Relaxed structures from a DFT study of interstitial P in MgF2 (P42/mnm)

They can include metastable forms and reference structures, such as a clean host or a free molecule. Learned potentials proposed many of the starting structures, and made any amorphous part.

A periodic cell (F52Mg26P, charge -1), relaxed in r2SCAN:
79
Lattice="9.2388 0 -3.0447 0 4.6194 -9.1341 4.6194 9.2388 0" pbc="T T T"
F 8.389 5.51 -10.692
Mg 6.992 6.936 -10.7
F 8.301 10.107 -10.725
F 10.187 8.372 -10.599
Mg 11.511 11.559 -10.618
F 10.116 12.986 -10.625
F 8.057 12.097 -9.178
F 7.657 3.329 -9.061
P 2.346 4.583 -9.143
Mg 9.2 4.604 -9.13
Mg 4.74 4.861 -9.115
F 6.228 6.039 -9.128
F 1.232 6.336 -9.1
F 3.229 7.88 -9.139
F 7.847 7.88 -9.149
Mg 4.628 9.244 -9.136
Mg 9.189 9.299 -9.136
F 6.022 10.608 -9.131
F 10.621 10.639 -9.104
F 5.473 3.743 -7.595
F 8.407 5.591 -7.6
Mg 11.5 6.935 -7.634
Mg 2.399 6.962 -7.573
Mg 6.975 6.97 -7.579
F 10.065 8.31 -7.632
F 5.55 8.353 -7.603
F 3.686 10.147 -7.603
F 8.298 10.159 -7.559
F 12.979 10.22 -7.618
Mg 6.847 11.591 -7.58
Mg 11.501 11.574 -7.594
F 4.141 5.985 -7.397
F 5.082 12.519 -7.407
F 12.268 7.944 -6.156
F 7.828 3.246 -6.091
F 3.185 3.285 -6.077
Mg 9.255 4.612 -6.09
Mg 4.655 4.668 -6.06
F 1.443 5.969 -6.112
F 10.661 5.983 -6.116
F 7.838 7.886 -6.061
Mg 4.62 9.256 -6.085
Mg 9.245 9.255 -6.087
F 10.672 10.62 -6.088
F 6.218 5.934 -6.033
F 3.149 7.953 -6.024
F 6.092 10.556 -6.035
Mg 2.318 2.314 -4.567
Mg 6.995 2.293 -4.585
F 0.865 3.667 -4.572
F 5.517 3.652 -4.566
F 10.196 3.704 -4.612
F 8.428 5.558 -4.554
Mg 6.993 6.933 -4.55
Mg 11.528 6.908 -4.601
F 5.503 8.276 -4.59
F 10.091 8.282 -4.575
F 13.028 10.126 -4.58
F 8.392 10.203 -4.561
F 3.753 5.596 -4.547
F 1.453 1.343 -3.051
F 6.215 1.306 -3.116
F 7.879 3.23 -3.082
F 3.162 3.315 -3.101
Mg 4.635 4.613 -3.053
F 6.105 5.915 -3.118
F 12.281 7.838 -3.051
Mg 4.596 9.203 -3.079
Mg 9.303 4.578 -3.047
F 10.65 5.995 -3.032
F 7.817 7.893 -3.031
Mg 9.29 9.267 -3.045
F 5.101 7.878 -1.751
F 4.172 1.36 -1.721
Mg 2.408 2.282 -1.555
Mg 6.848 6.909 -1.568
F 5.57 3.723 -1.534
F 3.705 5.515 -1.534
Mg 4.541 9.014 -0.017

A periodic cell (F52Mg26P, charge +1), relaxed in r2SCAN:
79
Lattice="9.2388 0 -3.0447 0 4.6194 -9.1341 4.6194 9.2388 0" pbc="T T T"
P 10.448 6.582 -10.693
Mg 6.873 6.891 -10.683
F 10.053 8.381 -10.67
F 8.287 10.145 -10.679
Mg 11.514 11.468 -10.677
F 10.162 12.893 -10.727
F 7.923 5.202 -10.633
F 3.368 7.916 -9.37
Mg 4.663 9.394 -9.26
Mg 4.702 4.516 -9.207
F 7.826 7.808 -9.15
F 7.879 12.442 -9.179
Mg 9.097 4.528 -9.137
F 5.915 6.084 -9.115
Mg 9.137 9.3 -9.093
F 10.605 10.592 -9.147
F 6.047 10.691 -9.115
F 12.487 12.269 -9.148
F 10.498 5.998 -8.815
F 5.615 3.658 -7.654
F 0.933 3.809 -7.626
F 3.865 5.35 -7.638
F 8.22 5.432 -7.62
Mg 6.954 6.899 -7.63
Mg 3.604 7.19 -7.637
F 5.346 8.215 -7.629
F 10.136 8.355 -7.635
F 3.679 10.034 -7.635
F 8.283 10.167 -7.591
Mg 11.55 11.479 -7.595
Mg 6.966 11.637 -7.635
F 12.962 10.158 -7.545
F 6.021 10.707 -6.164
F 3.264 3.218 -6.102
F 7.849 3.18 -6.081
Mg 4.718 4.521 -6.087
Mg 9.238 4.586 -6.124
F 10.613 6.014 -6.092
F 5.962 6.067 -6.127
F 7.812 7.85 -6.148
Mg 9.229 9.235 -6.095
F 10.6 10.639 -6.088
Mg 4.661 9.384 -6.006
F 3.348 7.917 -5.908
Mg 2.32 2.323 -4.615
Mg 6.926 2.281 -4.578
F 0.876 3.671 -4.602
F 5.6 3.727 -4.562
F 10.156 3.733 -4.577
F 3.738 5.535 -4.634
F 8.274 5.536 -4.648
Mg 11.509 6.909 -4.582
Mg 6.915 6.966 -4.599
F 10.132 8.314 -4.582
F 5.588 8.406 -4.565
F 8.297 10.132 -4.598
F 12.865 10.083 -4.566
Mg 2.353 6.969 -4.489
F 1.416 1.42 -3.101
F 5.945 1.437 -3.083
F 3.258 3.252 -3.14
Mg 4.645 4.653 -3.101
Mg 9.131 4.675 -3.132
F 10.599 5.967 -3.068
F 6.024 6.055 -3.084
F 12.476 7.681 -3.053
F 7.845 7.836 -3.069
Mg 9.223 9.24 -3.08
Mg 13.712 9.179 -3.051
F 7.872 3.159 -3.042
F 3.228 7.853 -3.009
Mg 4.646 9.242 -3.009
Mg 2.374 2.358 -1.656
F 5.604 3.793 -1.567
F 3.716 5.569 -1.616
Mg 6.922 6.961 -1.557
F 3.742 0.903 -1.534
F 5.493 8.294 -1.505
F 1.328 1.346 -0.381

A periodic cell (F52Mg26P, charge +3), relaxed in r2SCAN:
79
Lattice="9.2388 0 -3.0447 0 4.6194 -9.1341 4.6194 9.2388 0" pbc="T T T"
Mg 13.831 13.798 -12.163
F 10.011 8.223 -10.992
F 10.039 12.66 -10.836
F 8.268 5.471 -10.617
F 8.397 10.379 -10.6
Mg 11.723 11.489 -10.645
Mg 6.75 6.744 -10.507
F 7.798 7.837 -9.251
F 10.669 6.01 -9.221
F 10.702 10.518 -9.214
Mg 4.662 4.396 -9.106
Mg 9.269 4.59 -9.12
F 1.545 5.959 -9.135
F 3.222 7.805 -9.136
Mg 4.656 9.186 -9.135
Mg 9.139 9.319 -9.086
F 6.032 10.563 -9.091
F 7.74 12.465 -9.133
F 12.424 12.476 -9.126
F 6.027 5.814 -9.044
F 8.367 5.588 -7.661
F 10.032 8.229 -7.671
Mg 11.577 11.467 -7.654
F 5.503 3.51 -7.579
F 3.816 5.396 -7.629
Mg 2.579 6.791 -7.567
Mg 6.918 6.889 -7.615
Mg 11.521 6.901 -7.627
F 5.49 8.214 -7.628
F 3.807 10.114 -7.617
F 8.3 10.16 -7.583
F 13.009 10.18 -7.627
Mg 6.897 11.535 -7.569
F 5.484 12.911 -7.614
F 10.639 10.438 -6.198
F 3.169 3.221 -6.054
Mg 4.628 4.52 -6.077
Mg 9.142 4.708 -6.142
F 6.039 5.896 -6.124
F 3.182 7.867 -6.098
F 7.72 7.857 -6.094
F 12.397 7.882 -6.129
Mg 9.162 9.142 -6.124
Mg 4.648 9.215 -6.094
F 6.038 10.594 -6.054
F 7.816 3.213 -6.014
F 10.698 5.924 -6.05
Mg 6.746 2.149 -4.748
Mg 2.273 2.305 -4.557
F 3.747 5.537 -4.586
F 8.404 5.768 -4.636
Mg 6.749 6.91 -4.643
Mg 11.708 6.888 -4.622
F 12.896 10.145 -4.596
F 8.396 10.171 -4.577
F 5.524 3.62 -4.544
F 0.856 3.689 -4.5
F 5.466 8.306 -4.549
F 10.014 8.077 -4.43
F 9.988 3.556 -4.226
F 6.115 1.396 -3.064
F 7.947 3.934 -3.06
Mg 4.625 4.599 -3.069
F 10.893 5.893 -3.074
F 12.441 7.852 -3.063
Mg 4.596 9.256 -3.066
Mg 9.258 9.334 -3.081
F 1.453 1.38 -2.959
P 9.128 2.885 -3.017
F 3.2 3.223 -3.022
F 6.066 5.971 -3.047
Mg 9.169 6.53 -3.047
F 7.781 7.85 -3.044
F 3.899 0.849 -1.485
Mg 2.549 2.181 -1.543
F 5.51 3.595 -1.549
F 3.833 5.521 -1.536
F 5.446 8.324 -1.531
Mg 6.753 6.923 -1.448

A periodic cell (F52Mg26P, charge -2, atomic moments summing to 0.5 μB), relaxed in r2SCAN:
79
Lattice="9.2388 0 -3.0447 0 4.6194 -9.1341 4.6194 9.2388 0" pbc="T T T"
F 8.233 9.913 -10.937
F 8.338 5.518 -10.664
Mg 6.965 6.959 -10.692
F 10.16 12.968 -10.653
Mg 11.533 11.529 -10.625
F 10.262 8.573 -10.381
F 10.646 6.007 -9.164
F 8.37 11.469 -9.202
F 7.69 3.333 -9.063
P 2.312 4.624 -9.132
Mg 9.204 4.614 -9.131
Mg 4.722 4.767 -9.141
F 6.151 6.061 -9.116
F 3.246 7.907 -9.124
F 7.836 7.913 -9.145
Mg 4.63 9.244 -9.135
Mg 9.087 9.524 -9.124
F 6.014 10.581 -9.146
F 10.736 10.65 -9.057
Mg 11.503 6.993 -7.657
Mg 6.927 11.62 -7.674
F 5.504 3.759 -7.577
F 8.358 5.583 -7.627
Mg 2.274 7.041 -7.613
Mg 6.977 6.995 -7.586
F 5.55 8.346 -7.592
F 10.095 8.375 -7.624
F 3.722 10.159 -7.603
F 12.996 10.203 -7.59
Mg 11.539 11.585 -7.583
F 3.965 5.895 -7.394
F 8.169 10.016 -7.385
F 5.132 12.571 -7.392
F 10.607 6.083 -6.162
F 7.846 3.24 -6.086
F 3.195 3.283 -6.091
Mg 4.626 4.679 -6.062
Mg 9.239 4.667 -6.124
F 6.146 5.974 -6.051
F 12.353 7.894 -6.13
Mg 9.258 9.2 -6.058
Mg 4.641 9.267 -6.08
F 10.65 10.627 -6.096
F 7.889 7.786 -6.02
F 3.213 7.931 -6.03
F 6.051 10.606 -6.025
F 10.331 3.854 -4.797
Mg 2.32 2.314 -4.568
Mg 6.958 2.282 -4.599
F 0.878 3.704 -4.579
F 5.503 3.665 -4.592
F 8.402 5.492 -4.559
Mg 11.52 6.872 -4.597
F 5.547 8.286 -4.592
F 10.138 8.284 -4.555
F 12.992 10.108 -4.604
F 8.38 10.163 -4.557
F 3.711 5.582 -4.544
Mg 6.993 6.876 -4.524
F 6.187 1.297 -3.118
F 7.762 3.218 -3.126
F 3.208 3.261 -3.11
Mg 9.411 4.344 -3.059
Mg 4.618 4.601 -3.057
F 6.045 5.937 -3.107
F 12.347 7.807 -3.067
Mg 4.632 9.19 -3.075
Mg 9.294 9.253 -3.051
F 1.445 1.346 -3.044
F 10.127 2.398 -2.983
F 10.662 5.956 -3.037
F 7.852 7.861 -3.018
Mg 13.777 9.099 -3.042
F 4.125 1.294 -1.743
F 5.294 7.976 -1.74
Mg 2.331 2.249 -1.46
F 5.536 3.709 -1.534
F 3.709 5.522 -1.545
Mg 6.984 6.827 -1.524

A periodic cell (F52Mg26P, atomic moments summing to 0.5 μB), relaxed in r2SCAN:
79
Lattice="9.2388 0 -3.0447 0 4.6194 -9.1341 4.6194 9.2388 0" pbc="T T T"
F 8.419 5.513 -10.702
Mg 7.016 6.955 -10.702
F 8.314 10.101 -10.694
F 10.175 8.378 -10.63
Mg 11.492 11.545 -10.617
F 10.086 12.984 -10.615
F 7.865 7.881 -9.153
P 2.363 4.582 -9.135
Mg 9.217 4.606 -9.12
Mg 4.78 4.878 -9.126
F 6.208 6.082 -9.143
F 1.386 6.325 -9.138
F 3.239 7.914 -9.139
Mg 4.624 9.243 -9.136
Mg 9.23 9.262 -9.125
F 6.006 10.576 -9.132
F 10.616 10.642 -9.098
F 7.898 12.099 -9.134
F 12.314 12.549 -9.093
F 5.469 3.753 -7.626
F 8.395 5.591 -7.617
Mg 11.519 6.917 -7.617
Mg 6.989 6.989 -7.584
F 5.536 8.346 -7.595
F 10.096 8.291 -7.621
F 8.317 10.113 -7.567
F 3.698 10.158 -7.59
F 12.98 10.224 -7.602
Mg 11.516 11.583 -7.598
Mg 2.404 7.077 -7.544
Mg 6.839 11.407 -7.532
F 4.022 5.924 -7.41
F 5.226 12.575 -7.407
F 3.164 3.267 -6.139
F 7.819 3.254 -6.087
Mg 9.228 4.632 -6.099
Mg 4.656 4.657 -6.065
F 1.464 5.976 -6.149
F 6.173 5.969 -6.063
F 10.652 5.981 -6.115
F 7.847 7.889 -6.06
F 12.319 7.904 -6.123
Mg 4.61 9.248 -6.065
Mg 9.271 9.236 -6.079
F 10.677 10.616 -6.095
F 3.152 7.968 -5.996
F 6.077 10.52 -5.99
Mg 2.317 2.315 -4.567
Mg 6.979 2.288 -4.584
F 5.511 3.646 -4.584
F 0.865 3.667 -4.562
F 10.174 3.745 -4.607
F 3.752 5.584 -4.567
F 8.4 5.579 -4.562
Mg 11.515 6.89 -4.595
Mg 6.973 6.951 -4.565
F 5.499 8.283 -4.572
F 10.105 8.283 -4.558
F 13.031 10.122 -4.555
F 8.389 10.201 -4.572
F 6.179 1.329 -3.084
F 7.881 3.232 -3.091
F 3.171 3.346 -3.14
Mg 4.64 4.616 -3.074
Mg 9.268 4.612 -3.059
F 6.096 5.899 -3.147
Mg 4.594 9.215 -3.076
Mg 9.275 9.269 -3.057
F 1.47 1.357 -2.998
F 10.637 5.996 -3.027
F 12.307 7.799 -3.04
F 7.794 7.888 -2.986
F 4.028 1.302 -1.723
F 5.231 7.954 -1.732
Mg 2.408 2.449 -1.599
Mg 6.841 6.782 -1.599
F 5.558 3.713 -1.546
F 3.721 5.525 -1.544
Mg 4.51 9.006 -0.011

A periodic cell (F52Mg26P, charge +2, atomic moments summing to 0.6 μB), relaxed in r2SCAN:
79
Lattice="9.2388 0 -3.0447 0 4.6194 -9.1341 4.6194 9.2388 0" pbc="T T T"
Mg 6.83 6.949 -10.685
F 10.037 8.094 -10.671
F 8.309 10.066 -10.69
Mg 11.492 11.46 -10.685
F 10.205 12.944 -10.727
F 8.13 5.414 -10.633
Mg 4.679 4.442 -9.209
F 3.419 7.812 -9.21
F 7.854 7.79 -9.182
Mg 4.612 9.415 -9.238
F 10.585 10.588 -9.164
F 7.916 12.332 -9.181
F 12.459 12.298 -9.169
Mg 9.106 4.493 -9.124
Mg 9.14 9.295 -9.075
F 5.996 10.723 -9.144
F 5.783 6.173 -9.011
F 10.364 6.19 -8.882
F 5.64 3.682 -7.653
F 0.929 3.82 -7.642
F 3.736 5.182 -7.649
F 8.198 5.404 -7.633
P 1.461 6.544 -7.636
Mg 7.071 6.948 -7.632
Mg 4.193 6.989 -7.624
F 5.531 8.388 -7.639
F 10.18 8.412 -7.622
F 3.665 10.075 -7.634
F 8.228 10.1 -7.578
F 12.909 10.11 -7.56
Mg 11.547 11.478 -7.599
Mg 6.937 11.593 -7.63
F 5.771 6.182 -6.284
F 3.27 3.138 -6.091
F 7.883 3.149 -6.09
Mg 4.691 4.44 -6.08
Mg 9.242 4.594 -6.136
F 10.583 6.062 -6.139
F 3.408 7.825 -6.056
F 7.855 7.806 -6.106
Mg 9.23 9.248 -6.072
F 10.561 10.686 -6.084
F 5.964 10.751 -6.132
Mg 4.627 9.405 -6.032
F 3.691 5.505 -4.671
F 8.201 5.507 -4.684
Mg 2.307 2.307 -4.587
Mg 6.923 2.278 -4.577
F 0.922 3.727 -4.616
F 5.627 3.764 -4.552
F 10.2 3.804 -4.596
Mg 11.475 6.904 -4.593
Mg 6.888 6.98 -4.594
F 10.146 8.341 -4.57
F 5.578 8.425 -4.585
F 8.263 10.104 -4.573
F 12.838 10.054 -4.574
Mg 2.379 7.008 -4.518
Mg 9.103 4.666 -3.179
F 1.389 1.455 -3.05
F 3.282 3.223 -3.12
Mg 4.614 4.666 -3.103
F 10.563 5.958 -3.055
F 5.975 6.083 -3.089
F 12.446 7.691 -3.053
F 7.863 7.795 -3.062
Mg 13.695 9.139 -3.086
Mg 9.205 9.241 -3.068
F 5.936 1.441 -3.049
F 7.867 3.153 -3.05
F 3.271 7.817 -3.009
Mg 4.648 9.251 -3.016
Mg 2.391 2.394 -1.613
F 5.565 3.819 -1.551
F 3.64 5.523 -1.605
Mg 6.925 6.928 -1.562
F 3.681 0.863 -1.486
F 5.559 8.366 -1.49
F 1.144 1.589 -0.28

A periodic cell (F52Mg26P, charge +4, atomic moments summing to 0.9 μB), relaxed in r2SCAN:
79
Lattice="9.2388 0 -3.0447 0 4.6194 -9.1341 4.6194 9.2388 0" pbc="T T T"
F 8.49 5.889 -10.906
F 9.987 7.952 -10.876
F 9.925 12.648 -10.803
F 8.413 10.258 -10.674
Mg 6.688 6.934 -10.612
Mg 11.526 11.521 -10.597
F 6.077 5.864 -9.159
F 7.707 7.894 -9.229
Mg 9.2 9.199 -9.168
F 10.731 10.479 -9.176
F 12.38 12.562 -9.186
Mg 4.661 4.486 -9.123
Mg 9.329 4.591 -9.097
F 1.48 5.964 -9.138
F 3.189 7.864 -9.115
Mg 4.643 9.161 -9.111
F 6.052 10.674 -9.098
F 7.768 12.479 -9.143
Mg 4.728 12.108 -9.036
F 3.789 5.482 -7.661
F 8.394 5.593 -7.683
F 10.031 8.208 -7.654
F 8.4 10.148 -7.651
F 3.932 10.443 -7.735
F 5.455 3.538 -7.599
Mg 6.934 6.913 -7.648
Mg 11.532 6.97 -7.611
F 5.454 8.281 -7.603
F 13.062 10.264 -7.579
Mg 11.56 11.501 -7.621
Mg 2.559 6.9 -7.511
Mg 7.129 11.561 -7.5
F 5.553 12.844 -7.524
F 6.023 5.944 -6.193
F 7.737 3.248 -6.054
Mg 4.617 4.616 -6.093
Mg 9.142 4.644 -6.13
F 1.495 5.985 -6.131
F 7.723 7.866 -6.104
F 3.161 8.02 -6.088
F 12.36 7.992 -6.054
Mg 9.178 9.159 -6.128
Mg 4.677 9.312 -6.061
F 10.694 10.45 -6.099
F 6.13 10.606 -6.082
F 3.213 3.287 -5.993
F 10.711 5.91 -6.046
Mg 6.674 2.331 -4.676
F 8.304 5.631 -4.657
Mg 6.725 6.91 -4.686
F 3.777 5.691 -4.588
Mg 11.566 6.947 -4.634
F 8.4 10.191 -4.586
Mg 2.299 2.321 -4.538
F 0.838 3.64 -4.501
F 5.446 3.75 -4.525
F 5.454 8.322 -4.538
F 8.486 1.282 -4.354
F 9.921 8.025 -4.448
F 9.979 3.341 -4.325
F 6.043 1.368 -3.072
Mg 4.572 4.745 -3.063
F 10.892 5.867 -3.068
Mg 9.131 6.377 -3.148
F 7.796 7.8 -3.087
Mg 9.208 9.312 -3.076
F 1.527 1.337 -2.958
P 9.236 2.307 -3.048
F 7.755 3.266 -3.048
F 3.157 3.365 -3.027
F 6.084 5.991 -3.044
F 12.202 7.982 -3.028
Mg 4.653 9.271 -3.022
Mg 2.545 2.297 -1.574
F 5.385 3.705 -1.56
F 3.848 0.906 -1.491
Mg 6.925 6.924 -1.526
F 5.439 8.215 -1.515
F 3.924 5.818 -1.388

A periodic cell (F52Mg26P, charge +3), relaxed in r2SCAN:
79
Lattice="9.2388 0 -3.0447 0 4.6194 -9.1341 4.6194 9.2388 0" pbc="T T T"
F 8.258 5.504 -10.74
F 10.183 12.961 -10.692
Mg 7.023 7.034 -10.603
F 10.171 8.451 -10.635
F 8.245 10.106 -10.589
Mg 11.547 11.511 -10.633
Mg 4.621 4.561 -9.189
Mg 9.204 4.654 -9.186
F 5.963 6.037 -9.228
F 10.581 6.063 -9.177
F 12.489 12.459 -9.171
F 3.206 7.803 -9.138
F 7.849 7.858 -9.064
Mg 4.594 9.203 -9.077
Mg 9.238 9.288 -9.082
F 5.955 10.608 -9.109
F 10.6 10.716 -9.058
F 7.848 12.392 -9.147
Mg 4.604 13.696 -9.121
F 3.527 5.536 -7.84
F 8.221 5.508 -7.681
Mg 11.636 11.641 -7.653
F 0.937 3.736 -7.615
Mg 6.818 6.876 -7.645
Mg 11.512 6.916 -7.638
Mg 2.214 7.004 -7.635
F 5.503 8.31 -7.595
F 10.182 8.378 -7.568
F 3.631 10.077 -7.578
Mg 6.887 11.51 -7.617
F 5.496 3.729 -7.536
F 8.317 10.13 -7.505
F 12.853 10.072 -7.549
Mg 4.341 4.803 -6.297
Mg 9.197 4.784 -6.172
F 8.06 3.131 -6.133
F 3.145 3.25 -6.12
F 5.866 5.965 -6.118
F 10.59 6.088 -6.089
F 7.758 7.639 -6.087
F 3.245 7.737 -6.094
Mg 9.054 8.985 -6.12
Mg 4.567 9.21 -6.079
F 5.936 10.65 -6.067
F 10.499 10.803 -5.762
Mg 2.135 2.344 -4.573
P 5.169 2.402 -4.568
Mg 8.871 2.366 -4.559
F 6.168 3.625 -4.569
F 0.901 3.823 -4.587
F 10.149 3.785 -4.57
F 3.679 5.422 -4.584
F 8.243 5.448 -4.574
Mg 6.797 6.806 -4.582
F 5.54 8.317 -4.588
F 10.127 8.359 -4.601
F 12.847 9.878 -4.595
Mg 11.511 6.952 -4.544
F 8.178 9.954 -4.539
F 5.902 1.543 -3.4
F 7.766 7.635 -3.061
F 3.273 7.663 -3.057
Mg 4.601 9.06 -3.079
F 8.055 3.149 -2.998
F 3.131 3.257 -3.043
Mg 9.212 4.779 -2.97
F 5.895 5.973 -3.032
F 10.531 6.14 -3.037
F 12.45 7.764 -3.021
Mg 9.108 8.938 -3.04
F 1.165 1.531 -2.91
Mg 4.399 4.794 -2.898
F 3.709 0.831 -1.643
F 5.478 3.682 -1.626
Mg 2.461 2.294 -1.521
Mg 6.865 6.854 -1.487
F 5.566 8.305 -1.527
F 3.573 5.499 -1.37
F 1.131 1.551 -0.201

A periodic cell (F52Mg26P, atomic moments summing to 0.5 μB), relaxed in r2SCAN:
79
Lattice="9.2388 0 -3.0447 0 4.6194 -9.1341 4.6194 9.2388 0" pbc="T T T"
F 8.365 5.516 -10.662
F 10.174 8.318 -10.675
Mg 11.589 11.535 -10.655
Mg 7.049 7 -10.63
F 8.276 10.037 -10.625
F 10.387 13.088 -10.611
Mg 4.625 4.585 -9.173
F 1.387 5.953 -9.181
F 6.061 6.031 -9.164
F 10.622 5.998 -9.152
F 10.643 10.629 -9.177
F 7.798 12.357 -9.164
Mg 9.257 4.589 -9.147
F 3.191 7.756 -9.137
F 7.904 7.831 -9.098
Mg 4.56 9.118 -9.119
Mg 9.297 9.213 -9.12
F 12.539 12.386 -9.132
Mg 4.611 13.808 -9.136
F 5.944 10.5 -8.991
F 5.508 3.619 -7.681
F 3.653 5.428 -7.66
F 8.361 5.503 -7.628
Mg 2.277 6.854 -7.64
Mg 6.959 6.895 -7.638
F 5.506 8.238 -7.622
F 10.191 8.31 -7.605
F 12.947 10.049 -7.645
F 3.659 10.066 -7.626
F 8.349 10.104 -7.607
Mg 6.925 11.48 -7.581
Mg 11.585 11.5 -7.65
F 5.539 12.898 -7.617
F 5.961 5.853 -6.289
F 7.905 3.208 -6.179
Mg 4.565 4.49 -6.162
F 3.17 7.774 -6.153
F 3.184 3.145 -6.095
Mg 9.311 4.579 -6.127
F 10.64 6.03 -6.088
F 7.809 7.775 -6.071
Mg 4.58 9.145 -6.126
Mg 9.278 9.213 -6.084
F 10.699 10.657 -6.13
F 6.026 10.517 -6.049
Mg 6.656 6.561 -4.69
F 5.331 8.032 -4.703
Mg 2.284 2.233 -4.556
Mg 7.06 2.359 -4.647
F 0.992 3.743 -4.623
F 5.578 3.711 -4.622
F 3.692 5.431 -4.617
F 8.261 5.39 -4.63
Mg 2.336 6.888 -4.588
Mg 11.603 6.915 -4.588
F 10.42 8.479 -4.641
F 12.953 10.077 -4.58
F 8.55 10.304 -4.611
F 10.242 3.797 -4.54
F 6.886 9.104 -3.248
F 6.221 1.619 -3.062
F 3.206 3.122 -3.054
F 7.961 3.228 -3.071
Mg 4.543 4.48 -3.064
Mg 9.276 4.629 -3.052
F 3.289 7.745 -3.076
P 7.986 7.884 -3.106
Mg 4.677 9.168 -3.072
Mg 9.657 9.492 -3.06
F 1.079 1.708 -3.025
F 5.863 5.847 -3.022
F 10.554 6.117 -3.049
F 12.496 7.771 -3.033
F 3.835 1.001 -1.53
Mg 2.273 2.274 -1.536
F 5.55 3.689 -1.505
F 3.66 5.421 -1.505
F 5.435 8.157 -1.463
Mg 6.711 6.641 -1.411

A periodic cell (F52Mg26P, atomic moments summing to 0.5 μB), relaxed in r2SCAN:
79
Lattice="9.2388 0 -3.0447 0 4.6194 -9.1341 4.6194 9.2388 0" pbc="T T T"
F 9.839 8.109 -10.812
Mg 11.416 11.588 -10.715
F 8.351 5.505 -10.645
Mg 6.949 6.931 -10.642
F 8.38 10.172 -10.622
F 10.122 12.983 -10.616
F 1.385 5.913 -9.223
F 3.149 7.842 -9.201
Mg 9.301 9.162 -9.166
F 7.848 12.516 -9.164
Mg 4.574 4.708 -9.142
Mg 9.286 4.66 -9.137
F 6.071 5.963 -9.149
F 10.69 6.035 -9.12
F 7.916 7.773 -9.129
Mg 4.624 9.227 -9.148
F 6.068 10.658 -9.136
F 10.675 10.67 -9.11
F 12.588 12.293 -9.118
F 5.665 8.291 -7.896
F 3.744 10.421 -7.833
Mg 2.148 6.873 -7.748
F 8.412 10.152 -7.65
Mg 7.045 11.573 -7.664
F 5.463 3.795 -7.624
F 8.345 5.493 -7.631
F 3.661 5.6 -7.628
Mg 6.948 6.928 -7.62
F 10.175 8.287 -7.588
F 5.525 12.913 -7.594
Mg 11.379 11.649 -7.506
F 12.934 10.5 -7.291
F 2.6 8.415 -6.717
F 3.264 3.288 -6.128
Mg 9.209 4.582 -6.09
Mg 4.586 4.729 -6.058
F 6.09 5.987 -6.064
F 7.84 7.832 -6.083
Mg 9.23 9.206 -6.091
F 6.197 10.754 -6.09
F 7.691 3.351 -6.037
F 10.607 5.964 -6.036
F 12.401 7.871 -5.957
Mg 4.374 10.463 -6.044
F 10.575 10.642 -6.048
P 4.071 8.129 -5.72
Mg 2.443 2.38 -4.551
F 10.074 3.646 -4.585
F 0.91 3.678 -4.581
F 5.464 3.685 -4.576
F 8.367 5.543 -4.585
F 10.102 8.289 -4.554
F 8.364 10.16 -4.564
F 8.322 0.958 -4.521
Mg 6.873 2.308 -4.546
Mg 7.004 6.902 -4.535
Mg 11.514 6.893 -4.531
F 3.621 5.38 -4.448
Mg 2.311 6.847 -4.446
F 5.637 8.204 -4.23
F 1.437 1.4 -3.092
F 7.709 3.27 -3.074
Mg 9.147 4.601 -3.076
F 6.024 1.371 -3.018
F 3.236 3.219 -2.996
Mg 4.66 4.587 -3.004
F 6.106 5.923 -3.024
F 10.593 5.964 -3.037
F 7.907 7.803 -3.004
F 12.329 7.92 -3.047
Mg 9.235 9.245 -3.042
Mg 13.814 9.188 -3.046
Mg 4.599 9.264 -2.972
Mg 2.275 2.296 -1.558
F 3.701 0.935 -1.548
F 5.53 3.674 -1.517
F 3.726 5.546 -1.522
Mg 6.937 6.924 -1.523
F 5.496 8.289 -1.485

A periodic cell (F52Mg26P, charge -1), relaxed in r2SCAN:
79
Lattice="9.2388 0 -3.0447 0 4.6194 -9.1341 4.6194 9.2388 0" pbc="T T T"
F 8.328 5.461 -10.796
F 8.344 10.14 -10.655
Mg 11.5 11.539 -10.683
F 10.173 12.974 -10.681
Mg 6.915 6.875 -10.617
F 10.113 8.247 -10.605
Mg 9.388 4.363 -9.257
Mg 4.599 4.585 -9.165
F 1.408 5.944 -9.167
F 5.684 6.201 -9.235
F 3.196 7.8 -9.163
F 7.582 8.064 -9.197
Mg 4.547 9.256 -9.206
F 6 10.599 -9.193
F 10.523 10.726 -9.192
F 12.513 12.268 -9.171
F 7.863 12.387 -9.168
Mg 9.233 9.186 -9.095
F 5.545 12.815 -7.775
F 3.684 5.462 -7.674
P 8.217 5.626 -7.666
F 9.335 6.987 -7.74
F 3.59 10.133 -7.658
Mg 6.938 11.456 -7.665
F 5.578 3.758 -7.625
Mg 2.311 6.87 -7.648
Mg 11.405 6.882 -7.63
Mg 6.531 7.145 -7.62
F 5.313 8.497 -7.615
F 10.539 8.802 -7.585
F 8.319 10.103 -7.613
F 12.902 10.137 -7.578
Mg 11.49 11.49 -7.6
F 1.57 5.776 -6.233
F 3.231 3.138 -6.144
Mg 4.548 4.617 -6.101
F 3.165 7.79 -6.11
F 7.65 8.031 -6.052
Mg 9.253 9.213 -6.118
Mg 4.484 9.278 -6.06
F 5.977 10.613 -6.128
F 7.877 3.072 -6.05
Mg 9.349 4.416 -5.987
F 10.741 5.852 -5.993
F 5.704 6.19 -6.034
F 10.523 10.744 -6.017
Mg 2.352 2.193 -4.586
F 1.025 3.531 -4.564
F 5.525 3.746 -4.592
F 3.608 5.463 -4.565
Mg 6.915 6.881 -4.632
Mg 11.537 6.891 -4.578
F 10.132 8.274 -4.608
F 5.481 8.352 -4.573
F 8.356 10.107 -4.565
F 12.896 10.087 -4.596
Mg 6.898 2.303 -4.535
F 8.314 5.453 -4.463
F 10.167 3.595 -4.45
Mg 4.577 4.616 -3.084
F 5.98 6.019 -3.079
F 10.608 5.988 -3.053
F 3.209 7.765 -3.053
F 7.842 7.79 -3.084
F 12.432 7.8 -3.079
Mg 4.578 9.186 -3.061
Mg 9.235 9.19 -3.074
F 1.388 1.334 -3.043
F 5.982 1.375 -3.046
F 3.231 3.142 -3.044
F 7.822 3.171 -3.017
Mg 9.218 4.57 -2.99
F 3.637 0.788 -1.575
F 5.47 3.716 -1.597
Mg 6.926 6.884 -1.57
F 5.521 8.283 -1.562
Mg 2.327 2.223 -1.539
F 3.692 5.523 -1.549
Mg 4.603 9.196 -0.074
